Computed properties of YInAlN3 (I4mm)

This crystal was built from YScAlN3 (I4mm; itself made from ScN by substitution) by replacing Sc by In.

How was it computed?
Quantum ESPRESSO relaxed the cell in PBEsol, with GBRV 1.5 ultrasoft PBEsol pseudopotentials, cutoffs of 50 Ry for the orbitals and 400 Ry for the density, and Gaussian smearing of 0.02 eV. That geometry also served for PBE (VASP). A copy was also relaxed with the machine-learned potential SevenNet-0+D3(BJ).

Computing times, on virtual CPUs of a shared server
Method | k-points | One run
PBEsol (Quantum ESPRESSO) | 9×9×9 | 2.3 min on 4 CPUs
PBE (VASP) | 9×9×9 | not given
SevenNet-0+D3(BJ) | n/a | under 1 s on 1 CPU
One run is the wall time to compute the 6-atom cell from scratch, at fixed geometry with those k-points, plus any analysis of its bands, orbitals and charges, which differs between methods.

A machine-learned potential finds that this structure, once disturbed, distorts and gains at least 185 meV per atom.

Where are the atoms?
The crystal is tetragonal (I4mm). Its primitive cell in extended XYZ format, in Å:
6
Lattice="-1.6477 1.6477 6.6477 1.6477 -1.6477 6.6477 1.6477 1.6477 -6.6477" pbc="T T T"
N 0 0 11.27
N 0 0 2.034
N 0 0 6.613
Al 0 0 13.289
In 0 0 4.494
Y 0 0 8.834

Y has 6 N at 2.22 to 2.44 Å; Al has 6 N at 2.02 to 2.33 Å; In has 6 N at 2.12 to 2.46 Å.

What is known of its stability?
At 0 K, SevenNet-0+D3(BJ) finds it unstable, with imaginary vibration at the zone centre (down to 263i cm⁻¹).

What does the calculation predict?
Property | Method and value
Band gap (eV) | PBEsol gives 1.00, PBE gives 1.09
Formation energy (eV/atom) | PBEsol gives −0.831, SevenNet-0+D3(BJ) gives −0.860
Volume per atom (Å³) | PBEsol gives 12.03, SevenNet-0+D3(BJ) gives 12.15
Harmonic-mean hole mass (m_e) | PBE gives 0.31

In PBEsol the gap is direct; the valence edge is mainly N p; the conduction edge is mainly Y d.